Relaxed structures: SnPtS2Se2

In SnPtS2Se2, one S atom in 8 (next to 3 Pt) was replaced by N, P or Te. All runs used one cell of 24 atoms, in which the atoms and the lattice relaxed.

SnPtS2Se2 (P3m1), relaxed in PBE+D3(BJ) (VASP) (doubtful):
{"group": "P3m1", "cell": {"a": 3.713, "c": 10.667}, "sites": [["Pt", "1a", 0, 0, 0.497], ["S", "1c", "2/3", "1/3", 0.3881], ["S", "1c", "2/3", "1/3", 0.8555], ["Se", "1b", "1/3", "2/3", 0.1466], ["Se", "1b", "1/3", "2/3", 0.6179], ["Sn", "1a", 0, 0, 0.9949]]}

N substituting for S (next to 3 Pt) in SnPtS2Se2 (P3m1), 1 in 8, spin-polarized, relaxed in PBE+D3(BJ) (VASP):
{"group": "P3m1", "cell": {"a": 7.372, "c": 10.626}, "sites": [["N", "1a", 0, 0, 0.4255], ["Pt", "1c", "2/3", "1/3", 0.4924], ["Pt", "3d", 0.1615, 0.323, 0.4897], ["S", "1a", 0, 0, 0.8547], ["S", "3d", 0.5012, 0.0025, 0.3804], ["S", "3d", 0.5022, 0.0043, 0.858], ["Se", "1b", "1/3", "2/3", 0.1482], ["Se", "1b", "1/3", "2/3", 0.6028], ["Se", "3d", 0.3259, 0.1629, 0.1519], ["Se", "3d", 0.3338, 0.1669, 0.615], ["Sn", "1c", "2/3", "1/3", 0.0048], ["Sn", "3d", 0.1666, 0.3332, 0.9955]]}

P substituting for S (next to 3 Pt) in SnPtS2Se2 (P3m1), 1 in 8, spin-polarized, relaxed in PBE+D3(BJ) (VASP):
{"group": "P3m1", "cell": {"a": 7.469, "c": 10.386}, "sites": [["P", "1a", 0, 0, 0.3904], ["Pt", "1c", "2/3", "1/3", 0.4917], ["Pt", "3d", 0.1668, 0.3337, 0.4899], ["S", "1a", 0, 0, 0.8541], ["S", "3d", 0.0011, 0.5005, 0.3821], ["S", "3d", 0.5029, 0.0057, 0.8573], ["Se", "1b", "1/3", "2/3", 0.151], ["Se", "1b", "1/3", "2/3", 0.6252], ["Se", "3d", 0.3269, 0.1634, 0.1557], ["Se", "3d", 0.3313, 0.1657, 0.6128], ["Sn", "1c", "2/3", "1/3", 0.0047], ["Sn", "3d", 0.1667, 0.3334, 0.9965]]}

Te substituting for S (next to 3 Pt) in SnPtS2Se2 (P3m1), 1 in 8, relaxed in PBE+D3(BJ) (VASP) (doubtful):
{"group": "P3m1", "cell": {"a": 7.501, "c": 10.656}, "sites": [["Pt", "1c", "2/3", "1/3", 0.5003], ["Pt", "3d", 0.1708, 0.3416, 0.5026], ["S", "1a", 0, 0, 0.856], ["S", "3d", 0.0026, 0.5013, 0.8528], ["S", "3d", 0.0032, 0.5016, 0.3949], ["Se", "1b", "1/3", "2/3", 0.1455], ["Se", "1b", "1/3", "2/3", 0.6351], ["Se", "3d", 0.3321, 0.166, 0.6185], ["Se", "3d", 0.3419, 0.1709, 0.1424], ["Sn", "1c", "2/3", "1/3", 0.983], ["Sn", "3d", 0.1668, 0.3336, 0.9939], ["Te", "1a", 0, 0, 0.3651]]}
